Relaxed structures: InGaN2

In InGaN2, a fraction x of the Ga atoms was replaced by Al. Every composition used one cell of 16 atoms with 4 of these sites, and the atoms and the lattice relaxed.

InGaN2 (Pm), relaxed in PBE (VASP):
{"group": "Pm", "cell": {"a": 5.906, "b": 3.393, "c": 11.065, "beta": 90.13}, "sites": [["Ga", "1a", 0.1659, 0, 0.7592], ["Ga", "1a", 0.172, 0, 0.2419], ["Ga", "1b", 0.3316, 0.5, 0.0034], ["Ga", "1b", 0.6605, 0.5, 0.2446], ["In", "1a", 0.8352, 0, 0.0075], ["In", "1a", 0.8417, 0, 0.4928], ["In", "1b", 0.329, 0.5, 0.4987], ["In", "1b", 0.6633, 0.5, 0.753], ["N", "1a", 0.1687, 0, 0.5797], ["N", "1a", 0.1877, 0, 0.0642], ["N", "1a", 0.8363, 0, 0.2928], ["N", "1a", 0.8529, 0, 0.8136], ["N", "1b", 0.3148, 0.5, 0.822], ["N", "1b", 0.3302, 0.5, 0.2999], ["N", "1b", 0.6423, 0.5, 0.0677], ["N", "1b", 0.668, 0.5, 0.5589]]}

In4AlGa3N8 (Pm), relaxed in PBE (VASP):
{"group": "Pm", "cell": {"a": 5.886, "b": 3.377, "c": 11.012, "beta": 90.2}, "sites": [["Al", "1a", 0.1657, 0, 0.7595], ["Ga", "1a", 0.1722, 0, 0.2419], ["Ga", "1b", 0.3301, 0.5, 0.001], ["Ga", "1b", 0.66, 0.5, 0.2447], ["In", "1a", 0.8351, 0, 0.0065], ["In", "1a", 0.8444, 0, 0.4937], ["In", "1b", 0.3281, 0.5, 0.5008], ["In", "1b", 0.6633, 0.5, 0.7536], ["N", "1a", 0.1698, 0, 0.5853], ["N", "1a", 0.1877, 0, 0.0636], ["N", "1a", 0.8368, 0, 0.2929], ["N", "1a", 0.8604, 0, 0.8118], ["N", "1b", 0.3071, 0.5, 0.8181], ["N", "1b", 0.3298, 0.5, 0.301], ["N", "1b", 0.6409, 0.5, 0.0667], ["N", "1b", 0.6687, 0.5, 0.559]]}

In2AlGaN4 (Pm), relaxed in PBE (VASP):
{"group": "Pm", "cell": {"a": 5.859, "b": 3.363, "c": 10.982, "beta": 90.16}, "sites": [["Al", "1a", 0.166, 0, 0.7599], ["Al", "1b", 0.6604, 0.5, 0.2442], ["Ga", "1a", 0.1729, 0, 0.2419], ["Ga", "1b", 0.331, 0.5, 0.002], ["In", "1a", 0.833, 0, 0.0082], ["In", "1a", 0.8443, 0, 0.4913], ["In", "1b", 0.3285, 0.5, 0.4998], ["In", "1b", 0.664, 0.5, 0.7533], ["N", "1a", 0.169, 0, 0.5849], ["N", "1a", 0.1871, 0, 0.0636], ["N", "1a", 0.8277, 0, 0.2893], ["N", "1a", 0.8602, 0, 0.8132], ["N", "1b", 0.3079, 0.5, 0.8185], ["N", "1b", 0.3384, 0.5, 0.2995], ["N", "1b", 0.64, 0.5, 0.0719], ["N", "1b", 0.6696, 0.5, 0.5586]]}

InAlN2 (Pm), relaxed in PBE (VASP):
{"group": "Pm", "cell": {"a": 5.821, "b": 3.334, "c": 10.879, "beta": 90.25}, "sites": [["Al", "1a", 0.1669, 0, 0.7632], ["Al", "1a", 0.1726, 0, 0.2395], ["Al", "1b", 0.3298, 0.5, 0.0054], ["Al", "1b", 0.6602, 0.5, 0.2426], ["In", "1a", 0.8349, 0, 0.0092], ["In", "1a", 0.8472, 0, 0.4907], ["In", "1b", 0.3276, 0.5, 0.497], ["In", "1b", 0.6596, 0.5, 0.7542], ["N", "1a", 0.1718, 0, 0.5865], ["N", "1a", 0.1944, 0, 0.0651], ["N", "1a", 0.8376, 0, 0.2859], ["N", "1a", 0.859, 0, 0.8132], ["N", "1b", 0.3067, 0.5, 0.8262], ["N", "1b", 0.3297, 0.5, 0.2941], ["N", "1b", 0.6333, 0.5, 0.0698], ["N", "1b", 0.6688, 0.5, 0.5574]]}
